Relaxed structures: LiIrAu

A uniaxial stress strained LiIrAu along [100]. Positive strain is tensile. Indices refer to the conventional cell of the ordered crystal (Imma). The atoms and the rest of the lattice relaxed, so that the only stress is the imposed one.

LiIrAu (Imma), -1.2% uniaxial strain along [100], relaxed in PBEsol (VASP):
{"group": "Imma", "cell": {"a": 4.816, "b": 5.441, "c": 7.831}, "sites": [["Au", "4b", 0, 0, 0.5], ["Ir", "4c", 0.25, 0.25, 0.25], ["Li", "4e", 0, 0.25, 0.886]]}

LiIrAu (Imma), -2.4% uniaxial strain along [100], relaxed in PBEsol (VASP):
{"group": "Imma", "cell": {"a": 4.757, "b": 5.45, "c": 7.877}, "sites": [["Au", "4b", 0, 0, 0.5], ["Ir", "4c", 0.25, 0.25, 0.25], ["Li", "4e", 0, 0.25, 0.8853]]}

LiIrAu (Imma), -3.6% uniaxial strain along [100], relaxed in PBEsol (VASP) (doubtful):
{"group": "Imma", "cell": {"a": 4.699, "b": 5.462, "c": 7.919}, "sites": [["Au", "4b", 0, 0, 0.5], ["Ir", "4c", 0.25, 0.25, 0.25], ["Li", "4e", 0, 0.25, 0.8845]]}

LiIrAu (Imma), -3.6% uniaxial strain along [100], other dimensions held, relaxed in PBEsol (VASP):
{"group": "Imma", "cell": {"a": 4.699, "b": 5.435, "c": 7.783}, "sites": [["Au", "4b", 0, 0, 0.5], ["Ir", "4c", 0.25, 0.25, 0.25], ["Li", "4e", 0, 0.25, 0.8839]]}
